Relaxed structures: VCr2

Superlattices of VCr2 and VMn2 were built with (110) interfaces. Each has n planes of Cr and then n of Mn, and n was varied. Each stands free: its atoms and lattice relaxed, so the two kinds of layer share one in-plane lattice. The two pure crystals are given unstrained, in the same structure.

VCr2 (I4/mmm), relaxed in r2SCAN (VASP):
{"group": "I4/mmm", "cell": {"a": 2.862, "c": 8.649}, "sites": [["Cr", "4e", 0, 0, 0.3287], ["V", "2a", 0, 0, 0]]}

VMnCr (Cmmm), 1 + 1 superlattice, relaxed in PBEsol (VASP):
{"group": "Cmmm", "cell": {"a": 4.004, "b": 8.512, "c": 3.998}, "sites": [["Cr", "4j", 0, 0.1699, 0.5], ["Mn", "4i", 0, 0.3328, 0], ["V", "2a", 0, 0, 0], ["V", "2c", 0, 0.5, 0.5]]}

VMnCr (Cmme), 2 + 2 superlattice, relaxed in PBEsol (VASP):
{"group": "Cmme", "cell": {"a": 4.007, "b": 8.5, "c": 8.005}, "sites": [["Cr", "8m", 0, 0.08, 0.873], ["Mn", "8m", 0, 0.0835, 0.3766], ["V", "4g", 0, 0.25, 0.127], ["V", "4g", 0, 0.25, 0.6228]]}

VMn2 (I4/mmm), relaxed in PBEsol (VASP):
{"group": "I4/mmm", "cell": {"a": 2.812, "c": 8.42}, "sites": [["Mn", "4e", 0, 0, 0.3356], ["V", "2a", 0, 0, 0]]}
